Zr3ScS4 (Pm-3m)

Zr3ScS4 was modelled from ScS (Fm-3m) by replacing 75% of the Sc by Mn in an ordered pattern, then replacing Mn by Zr.

We optimised the atoms and lattice with plane-wave PBEsol in GPAW, keeping the symmetry. For comparison we relaxed it with the machine-learned potential SevenNet-l3i5, r2SCAN (GPAW) and optPBE-vdW (VASP).

Computing times, on virtual CPUs of a shared Intel Xeon server
Method | k-points | One run
PBEsol (GPAW) | 6×6×6 | 12 min on 8 CPUs
optPBE-vdW (VASP) | 6×6×6 | not given
r2SCAN (GPAW) | 6×6×6 | 13 min on 8 CPUs
HSE06 (VASP) | 4×4×4 | not given
SevenNet-l3i5 | n/a | under 1 s on 1 CPU
One run is the wall time to compute the 16-atom cell from scratch, at fixed geometry with those k-points, plus any analysis of its bands, orbitals and charges, which differs between methods.

A machine-learned potential finds that this structure, once disturbed, distorts and gains at least 72 meV per atom. The formation energy's elemental references include the S8 molecule. optPBE-vdW is a nonlocal van der Waals functional whose exchange was fitted to molecular dimers. The density of states is a broadened average over interpolated bands, and can be 20% or more from the value at the Fermi level itself.

data_Zr3ScS4
_symmetry_space_group_name_H-M 'Pm-3m'
_symmetry_Int_Tables_number 221
_cell_length_a 5.157
_cell_length_b 5.157
_cell_length_c 5.157
_cell_angle_alpha 90
_cell_angle_beta 90
_cell_angle_gamma 90
loop_
_atom_site_label
_atom_site_fract_x
_atom_site_fract_y
_atom_site_fract_z
S1 0 0.5 0.5
S2 0 0 0
Zr1 0 0 0.5
Sc1 0.5 0.5 0.5

Property | PBEsol | SevenNet-l3i5 | r2SCAN | optPBE-vdW
Formation energy (eV/atom) | −1.671 | −1.486 | −1.727 | −1.627
Volume per atom (Å³) | 17.14 | 18.01 | 17.76 | 18.11
Density of states within 0.4 eV of E_F (states/eV per atom) | 0.64 | n/a | 0.65 | 0.70

It has no band gap in PBEsol, and the states at the Fermi level are mainly Zr d.

At 0 K, SevenNet-l3i5 finds it unstable, with imaginary vibration at the zone centre (down to 207i cm⁻¹).